Relaxed structures: HPN2

One point defect at a time was put into HPN2: N vacancy (3-fold site); N vacancy (2-fold site); P vacancy. The perfect cell has 32 atoms. Its lattice was held, and the atoms relaxed.

HPN2 (P212121), relaxed in HSE06:
{"group": "P2_12_12_1", "cell": {"a": 4.708, "b": 4.733, "c": 7.027}, "sites": [["H", "4a", 0.1516, 0.5403, 0.6935], ["N", "4a", 0.1421, 0.4839, 0.2336], ["N", "4a", 0.2037, 0.8919, 0.9839], ["P", "4a", 0.024, 0.2403, 0.3846]]}

HPN2 (P212121), relaxed in r2SCAN:
{"group": "P2_12_12_1", "cell": {"a": 4.682, "b": 4.697, "c": 7.045}, "sites": [["H", "4a", 0.1471, 0.9497, 0.307], ["N", "4a", 0.1473, 0.0179, 0.7646], ["N", "4a", 0.2125, 0.6013, 0.0108], ["P", "4a", 0.0196, 0.2608, 0.6151]]}

A neutral N vacancy (3-fold site) in HPN2 (P212121), 32-atom cell, spin-polarized, relaxed in HSE06:
31
Lattice="-4.7084 4.7326 0 -4.7084 -4.7326 0 4.7084 0 7.027" pbc="T T T"
N -6.062 -1.838 0.083
N -6.092 2.865 0.107
P -4.788 -1.14 0.733
P -4.807 3.466 0.803
H -3.022 2.162 1.341
H -4.158 -2.181 1.47
N -3.992 2.277 1.624
N -5.348 -0.03 1.834
N -0.651 -0.183 1.935
H -6.311 -0.177 2.132
H -1.642 -0.244 2.158
P -4.561 1.149 2.694
P 0.159 1.006 2.77
N -3.28 0.515 3.387
N 1.463 0.415 3.476
N -0.921 -2.873 3.625
N -0.885 1.805 3.678
P -2.175 -3.522 4.35
P -2.218 1.228 4.331
H 0.753 -2.141 4.839
H 0.731 2.475 4.896
N -2.992 -2.311 5.149
N -2.992 2.458 5.138
N -1.685 0.073 5.388
N 3.113 0.072 5.4
H -0.705 0.172 5.644
H -5.328 0.161 5.679
P -2.458 -1.144 6.205
P 2.282 -1.128 6.204
N 0.988 -0.428 6.82
N -3.742 -0.526 6.91

A neutral N vacancy (3-fold site) in HPN2 (P212121), 32-atom cell, spin-polarized, relaxed in PBEsol:
31
Lattice="-4.6614 4.7029 0 -4.6614 -4.7029 0 4.6614 0 7.0331" pbc="T T T"
N -6.06 -1.865 0.117
N -6.066 2.808 0.127
P -4.774 -1.15 0.759
P -4.78 3.456 0.802
H -2.932 2.188 1.297
H -4.155 -2.274 1.54
N -3.918 2.283 1.612
N -0.667 -0.15 1.928
N -5.325 -0.018 1.852
H -1.671 -0.193 2.194
H -6.297 -0.148 2.197
P 0.193 1.035 2.733
P -4.481 1.149 2.687
N -3.186 0.478 3.35
N 1.504 0.398 3.423
N -0.85 -2.818 3.665
N -0.821 1.841 3.697
P -2.157 1.22 4.331
P -2.125 -3.496 4.355
H 0.692 -2.168 4.804
H 0.674 2.452 4.832
N -2.992 -2.299 5.134
N -2.988 2.428 5.127
N -1.624 0.061 5.392
N 3.098 0.063 5.415
H -5.237 0.141 5.732
H -0.635 0.153 5.694
P -2.457 -1.135 6.197
P 2.235 -1.134 6.206
N 0.934 -0.415 6.82
N -3.746 -0.474 6.88

A neutral N vacancy (3-fold site) in HPN2 (P212121), 32-atom cell, spin-polarized, relaxed in r2SCAN:
31
Lattice="-4.6818 4.6967 0 -4.6818 -4.6967 0 4.6818 0 7.0446" pbc="T T T"
N -5.984 -1.858 0.048
N -6.011 2.809 0.071
P -4.738 -1.141 0.738
P -4.755 3.437 0.804
H -2.984 2.099 1.348
H -4.115 -2.188 1.49
N -3.944 2.255 1.648
N -5.341 -0.039 1.827
N -0.67 -0.182 1.919
H -6.296 -0.22 2.134
H -1.658 -0.279 2.153
P -4.557 1.134 2.705
P 0.138 1.002 2.77
N -3.304 0.475 3.433
N 1.41 0.385 3.52
N -0.959 -2.823 3.601
N -0.924 1.828 3.642
P -2.225 1.221 4.337
P -2.185 -3.493 4.358
H 0.727 -2.086 4.856
H 0.703 2.498 4.914
N -2.998 -2.288 5.177
N -3 2.441 5.168
N -1.646 0.077 5.386
N 3.118 0.074 5.396
H -5.277 0.2 5.687
H -0.675 0.215 5.661
P -2.42 -1.132 6.224
P 2.293 -1.12 6.223
N 1.029 -0.397 6.882
N -3.675 -0.491 6.964

A neutral N vacancy (2-fold site) in HPN2 (P212121), 32-atom cell, spin-polarized, relaxed in HSE06:
31
Lattice="-4.7084 4.7326 0 -4.7084 -4.7326 0 4.7084 0 7.027" pbc="T T T"
N -6.142 -1.826 0.114
N -6.132 2.876 0.14
P -4.847 -1.232 0.811
P -4.819 3.513 0.834
H -3.092 2.136 1.341
H -3.077 -2.541 1.376
N -4.073 -2.493 1.588
N -4.049 2.27 1.661
N -5.379 -0.099 1.906
N -0.71 -0.103 1.949
H -6.323 -0.265 2.247
H -1.674 -0.232 2.257
P -4.599 1.125 2.727
P 0.082 1.139 2.707
N -3.319 0.51 3.444
N 1.371 0.525 3.41
N -0.968 -2.887 3.644
N -0.977 1.918 3.602
P -2.263 -3.491 4.33
P -2.226 1.254 4.327
H -4.011 -2.146 4.85
H 0.717 -2.158 4.864
N -3.043 -2.264 5.145
N -3.034 2.439 5.183
N -1.606 0.09 5.33
N 2.994 0.086 5.401
H -0.758 -4.488 5.696
H -0.65 0.232 5.655
P -2.491 -1.076 6.188
P 2.224 -1.134 6.243
N 0.938 -0.501 6.929

A neutral N vacancy (2-fold site) in HPN2 (P212121), 32-atom cell, spin-polarized, relaxed in PBEsol:
31
Lattice="-4.6614 4.7029 0 -4.6614 -4.7029 0 4.6614 0 7.0331" pbc="T T T"
N -6.145 -1.842 0.147
N -6.13 2.818 0.182
P -4.835 -1.219 0.818
P -4.801 3.493 0.837
H -3 -2.5 1.315
H -3.005 2.162 1.302
N -4.008 -2.465 1.576
N -3.977 2.27 1.651
N -5.357 -0.081 1.919
N -0.73 -0.094 1.965
H -6.324 -0.212 2.274
H -1.717 -0.184 2.286
P -4.523 1.123 2.724
P 0.112 1.134 2.703
N -3.23 0.469 3.411
N 1.415 0.485 3.377
N -0.912 1.941 3.639
N -0.901 -2.833 3.687
P -2.211 -3.471 4.343
P -2.171 1.239 4.339
H 0.656 -2.18 4.826
H 0.639 2.543 4.799
N -3.047 -2.266 5.141
N -3.033 2.406 5.177
N -1.553 0.071 5.342
N 2.996 0.068 5.418
H -0.585 0.194 5.704
H -0.71 -4.469 5.758
P -2.511 -1.062 6.186
P 2.17 -1.136 6.244
N 0.874 -0.466 6.901

A neutral N vacancy (2-fold site) in HPN2 (P212121), 32-atom cell, spin-polarized, relaxed in r2SCAN:
31
Lattice="-4.6818 4.6967 0 -4.6818 -4.6967 0 4.6818 0 7.0446" pbc="T T T"
N -6.061 -1.848 0.075
N -6.056 2.823 0.106
P -4.796 -1.228 0.811
P -4.771 3.483 0.835
H -3.053 2.074 1.342
H -3.027 -2.553 1.397
N -4.024 -2.486 1.602
N -4.001 2.245 1.678
N -5.374 -0.104 1.896
N -0.733 -0.11 1.942
H -6.297 -0.323 2.268
H -1.69 -0.271 2.263
P -4.593 1.112 2.736
P 0.061 1.124 2.717
N -3.339 0.477 3.486
N 1.322 0.491 3.459
N -1.003 -2.833 3.615
N -1.012 1.935 3.572
P -2.271 -3.458 4.341
P -2.233 1.251 4.333
H -4.008 -2.083 4.862
H 0.695 -2.096 4.875
N -3.05 -2.237 5.173
N -3.038 2.429 5.207
N -1.568 0.095 5.32
N 3.005 0.094 5.403
H -0.738 -4.397 5.725
H -0.627 0.283 5.67
P -2.455 -1.059 6.21
P 2.233 -1.12 6.261
N 0.976 -0.465 6.985
